Crystal record: Bi4PO4Br (C2/m)

Bi4PO4Br was built from Bi4AsO4Br (C2/m; itself made from Bi2O2Se by substitution) by replacing As by P.

Method
Structure relaxed by PBE in the program Quantum ESPRESSO. Also run on that structure: rev-vdW-DF2 (VASP). Relaxed separately: the machine-learned potential MACE-MPA-0.

Computing times, on virtual CPUs of a shared server
Method | k-points | One run
PBE (Quantum ESPRESSO) | 9×9×4 | 5.4 min on 16 CPUs
rev-vdW-DF2 (VASP) | 9×9×4 | not given
MACE-MPA-0 | n/a | under 1 s on 1 CPU
One run is the wall time to compute the 10-atom cell from scratch, at fixed geometry with those k-points, plus any analysis of its bands, orbitals and charges, which differs between methods.

A machine-learned potential finds that this structure, once disturbed, distorts and gains at least 7 meV per atom. Spin-orbit coupling is left out of the properties listed below, though the crystal holds Bi. The formation energy's elemental references include the Br2 molecule and orthorhombic P.

Structure
The crystal is monoclinic (C2/m). Its primitive cell in POSCAR format:
Bi4PO4Br
1.0
6.6707 -0.0089 0.0446
5.5365 3.7209 0.0446
-1.8072 -0.5495 8.0034
O P Br Bi
4 1 1 4
Direct
0.7443 0.7443 0.1161
0.2503 0.2503 0.3773
0.7497 0.7497 0.6227
0.2557 0.2557 0.8839
0 0 0.5
0 0 0
0.3383 0.3383 0.1623
0.6324 0.6324 0.3777
0.3676 0.3676 0.6223
0.6617 0.6617 0.8377

Properties
Band gap (eV): rev-vdW-DF2 gives 0.39
Formation energy (eV/atom): PBE gives −0.837, MACE-MPA-0 gives −0.991
Volume per atom (Å³): PBE gives 19.94, MACE-MPA-0 gives 20.47
Bulk modulus (GPa): MACE-MPA-0 gives 40

Stability
At 0 K, MACE-MPA-0 finds it unstable, with imaginary vibration at the zone centre (down to 57i cm⁻¹).